Crystal record: GePbSi3C4Sn (P1)

This crystal was built from GeSi4C4Sn (I-4; itself made from SiC by substitution) by replacing 25% of the Si by Pb in an ordered pattern.

How was it computed?
Our DFT code relaxed the cell in r2SCAN, with our DFT code's soft PAW datasets, plane waves to 500 eV, Gaussian smearing of 0.02 eV. A copy was also relaxed with the hybrid HSE06 (VASP) and PBEsol (our DFT code).

Computing times, on virtual CPUs of a shared AMD EPYC server
Method | k-points | One run
r2SCAN (our DFT code) | 6×6×6 | 2.3 min on 1 CPU
PBEsol (our DFT code) | 6×6×6 | 2 min on 1 CPU
LAK (VASP) | 6×6×6 | not given
HSE06 (VASP) | 3×3×3 | not given
HSE06 (our DFT code) | 3×3×3 | 49 s on 1 CPU
One run is the wall time to compute the 10-atom cell from scratch, at fixed geometry with those k-points, plus any analysis of its bands, orbitals and charges, which differs between methods. Semilocal runs correct the energies, forces and stresses of HSE06 (VASP) and HSE06 (our DFT code) for a coarse k-mesh, and a single run's time leaves them out.

Spin-orbit coupling is left out of the properties listed below, though the crystal holds Pb. The formation energy's elemental references include diamond-cubic C. The HSE06 k-mesh is coarse, which can put its gap about 0.1 eV off.

Where are the atoms?
The crystal is triclinic (P1). Its primitive cell in fractional coordinates:
a, b, c = 5.944, 6.026, 5.996 Å; α, β, γ = 99.52°, 100.77°, 131.4°
C 0.5543 0.6142 0.6683
C 0.1553 0.4659 0.1362
C 0.4098 0.1386 0.9072
C 0.9321 0.8264 0.3197
Pb 0.2452 0.6508 0.82
Si 0.8224 0.4357 0.1816
Si 0.3561 0.188 0.6035
Si 0.5782 0.7339 0.3934
Ge 0.6925 0.1935 0.4621
Sn 0.004 0.0028 0.0079

What is known of its stability?
At 0 K, r2SCAN finds no imaginary vibration at the zone centre. In r2SCAN it is unstable against its elements.

What does the calculation predict?
Property | Method and value
Band gap (eV) | r2SCAN gives 1.12, HSE06 gives 1.53, PBEsol gives 0.83
Formation energy (eV/atom) | r2SCAN gives 0.388, HSE06 gives 0.453, PBEsol gives 0.431
Volume per atom (Å³) | r2SCAN gives 14.56, HSE06 gives 14.40, PBEsol gives 14.45
Bulk modulus (GPa) | PBEsol gives 141

In r2SCAN the gap is indirect; the valence edge is mainly C p and Ge p.